Relaxed structures: Pd2CuSn

One point defect at a time was put into Pd2CuSn: Sn vacancy; Cu-on-Sn antisite. The perfect cell has 32 atoms. Its lattice was held, and the atoms relaxed.

A neutral Sn vacancy in Pd2CuSn (P4/mmm), 32-atom cell, relaxed in r2SCAN:
{"group": "I4/mmm", "cell": {"a": 7.999, "c": 15.356}, "sites": [["Cu", "8f", 0.25, 0.25, 0.25], ["Cu", "8h", 0.2416, 0.2416, 0], ["Pd", "16n", 0, 0.2484, 0.3745], ["Pd", "16n", 0, 0.2497, 0.1228], ["Sn", "2b", 0, 0, 0.5], ["Sn", "4c", 0, 0.5, 0], ["Sn", "4d", 0, 0.5, 0.25], ["Sn", "4e", 0, 0, 0.2452]]}

A neutral Sn vacancy in Pd2CuSn (P4/mmm), 32-atom cell, relaxed in PBEsol:
{"group": "I4/mmm", "cell": {"a": 7.937, "c": 15.302}, "sites": [["Cu", "8f", 0.25, 0.25, 0.25], ["Cu", "8h", 0.2418, 0.2418, 0], ["Pd", "16n", 0, 0.2487, 0.3746], ["Pd", "16n", 0, 0.249, 0.1226], ["Sn", "2b", 0, 0, 0.5], ["Sn", "4c", 0, 0.5, 0], ["Sn", "4d", 0, 0.5, 0.25], ["Sn", "4e", 0, 0, 0.2457]]}

A neutral Sn vacancy in Pd2CuSn (P4/mmm), 32-atom cell, relaxed in r2SCAN+rVV10:
{"group": "I4/mmm", "cell": {"a": 7.962, "c": 15.292}, "sites": [["Cu", "8f", 0.25, 0.25, 0.25], ["Cu", "8h", 0.2418, 0.2418, 0], ["Pd", "16n", 0, 0.2486, 0.3745], ["Pd", "16n", 0, 0.2492, 0.1225], ["Sn", "2b", 0, 0, 0.5], ["Sn", "4c", 0, 0.5, 0], ["Sn", "4d", 0, 0.5, 0.25], ["Sn", "4e", 0, 0, 0.2454]]}

A neutral Cu-on-Sn antisite in Pd2CuSn (P4/mmm), 32-atom cell, relaxed in r2SCAN:
{"group": "I4/mmm", "cell": {"a": 7.999, "c": 15.356}, "sites": [["Cu", "2a", 0, 0, 0], ["Cu", "8f", 0.25, 0.25, 0.25], ["Cu", "8h", 0.2412, 0.2412, 0], ["Pd", "16n", 0, 0.2482, 0.1231], ["Pd", "16n", 0, 0.2492, 0.3751], ["Sn", "2b", 0, 0, 0.5], ["Sn", "4c", 0, 0.5, 0], ["Sn", "4d", 0, 0.5, 0.25], ["Sn", "4e", 0, 0, 0.2474]]}

A neutral Cu-on-Sn antisite in Pd2CuSn (P4/mmm), 32-atom cell, relaxed in PBEsol:
{"group": "I4/mmm", "cell": {"a": 7.937, "c": 15.302}, "sites": [["Cu", "2a", 0, 0, 0], ["Cu", "8f", 0.25, 0.25, 0.25], ["Cu", "8h", 0.2414, 0.2414, 0], ["Pd", "16n", 0, 0.2479, 0.1231], ["Pd", "16n", 0, 0.2494, 0.3751], ["Sn", "2b", 0, 0, 0.5], ["Sn", "4c", 0, 0.5, 0], ["Sn", "4d", 0, 0.5, 0.25], ["Sn", "4e", 0, 0, 0.2477]]}

A neutral Cu-on-Sn antisite in Pd2CuSn (P4/mmm), 32-atom cell, relaxed in r2SCAN+rVV10:
{"group": "I4/mmm", "cell": {"a": 7.962, "c": 15.292}, "sites": [["Cu", "2a", 0, 0, 0], ["Cu", "8f", 0.25, 0.25, 0.25], ["Cu", "8h", 0.2415, 0.2415, 0], ["Pd", "16n", 0, 0.2481, 0.123], ["Pd", "16n", 0, 0.2493, 0.3751], ["Sn", "2b", 0, 0, 0.5], ["Sn", "4c", 0, 0.5, 0], ["Sn", "4d", 0, 0.5, 0.25], ["Sn", "4e", 0, 0, 0.2475]]}
